Relaxed structures: NbCo2

In NbCo2, one Nb atom in 8 was replaced by Pb or Bi. All runs used one cell of 24 atoms, in which the atoms and the lattice relaxed.

NbCo2 (Fd-3m), relaxed in OFR2 (VASP):
{"group": "Fd-3m", "origin": 2, "cell": {"a": 6.64}, "sites": [["Co", "16c", 0, 0, 0], ["Nb", "8b", 0.125, 0.125, 0.625]]}

Pb substituting for Nb in NbCo2 (Fd-3m), 1 in 8, relaxed in r2SCAN (our DFT code):
{"group": "P-43m", "cell": {"a": 6.705}, "sites": [["Co", "4e", 0.1238, 0.1238, 0.8762], ["Co", "12i", 0.1177, 0.3699, 0.6301], ["Nb", "3d", 0, 0, 0.5], ["Nb", "4e", 0.2474, 0.2474, 0.2474], ["Pb", "1b", 0.5, 0.5, 0.5]]}

Pb substituting for Nb in NbCo2 (Fd-3m), 1 in 8, relaxed in PBEsol (our DFT code):
{"group": "P-43m", "cell": {"a": 6.677}, "sites": [["Co", "4e", 0.1239, 0.1239, 0.8761], ["Co", "12i", 0.1177, 0.37, 0.63], ["Nb", "3d", 0, 0, 0.5], ["Nb", "4e", 0.2471, 0.2471, 0.2471], ["Pb", "1b", 0.5, 0.5, 0.5]]}

Pb substituting for Nb in NbCo2 (Fd-3m), 1 in 8, relaxed in OFR2 (VASP):
{"group": "P-43m", "cell": {"a": 6.671}, "sites": [["Co", "4e", 0.1239, 0.1239, 0.8761], ["Co", "12i", 0.1177, 0.37, 0.63], ["Nb", "3d", 0, 0, 0.5], ["Nb", "4e", 0.2474, 0.2474, 0.2474], ["Pb", "1b", 0.5, 0.5, 0.5]]}

Pb substituting for Nb in NbCo2 (Fd-3m), 1 in 8, relaxed in HSE06 (our DFT code):
{"group": "P-43m", "cell": {"a": 6.68}, "sites": [["Co", "4e", 0.1236, 0.1236, 0.8764], ["Co", "12i", 0.1173, 0.3694, 0.6306], ["Nb", "3d", 0, 0, 0.5], ["Nb", "4e", 0.2497, 0.2497, 0.2497], ["Pb", "1b", 0.5, 0.5, 0.5]]}

Bi substituting for Nb in NbCo2 (Fd-3m), 1 in 8, relaxed in r2SCAN (our DFT code):
{"group": "P-43m", "cell": {"a": 6.713}, "sites": [["Bi", "1b", 0.5, 0.5, 0.5], ["Co", "4e", 0.1238, 0.1238, 0.8762], ["Co", "12i", 0.1166, 0.3695, 0.6305], ["Nb", "3d", 0, 0, 0.5], ["Nb", "4e", 0.2458, 0.2458, 0.2458]]}

Bi substituting for Nb in NbCo2 (Fd-3m), 1 in 8, relaxed in PBEsol (our DFT code):
{"group": "P-43m", "cell": {"a": 6.684}, "sites": [["Bi", "1b", 0.5, 0.5, 0.5], ["Co", "4e", 0.1238, 0.1238, 0.8762], ["Co", "12i", 0.1167, 0.3696, 0.6304], ["Nb", "3d", 0, 0, 0.5], ["Nb", "4e", 0.2457, 0.2457, 0.2457]]}

Bi substituting for Nb in NbCo2 (Fd-3m), 1 in 8, relaxed in OFR2 (VASP):
{"group": "P-43m", "cell": {"a": 6.679}, "sites": [["Bi", "1b", 0.5, 0.5, 0.5], ["Co", "4e", 0.1238, 0.1238, 0.8762], ["Co", "12i", 0.1165, 0.3695, 0.6305], ["Nb", "3d", 0, 0, 0.5], ["Nb", "4e", 0.2459, 0.2459, 0.2459]]}

Bi substituting for Nb in NbCo2 (Fd-3m), 1 in 8, relaxed in HSE06 (our DFT code):
{"group": "P-43m", "cell": {"a": 6.687}, "sites": [["Bi", "1b", 0.5, 0.5, 0.5], ["Co", "4e", 0.1236, 0.1236, 0.8764], ["Co", "12i", 0.1165, 0.3692, 0.6308], ["Nb", "3d", 0, 0, 0.5], ["Nb", "4e", 0.2472, 0.2472, 0.2472]]}
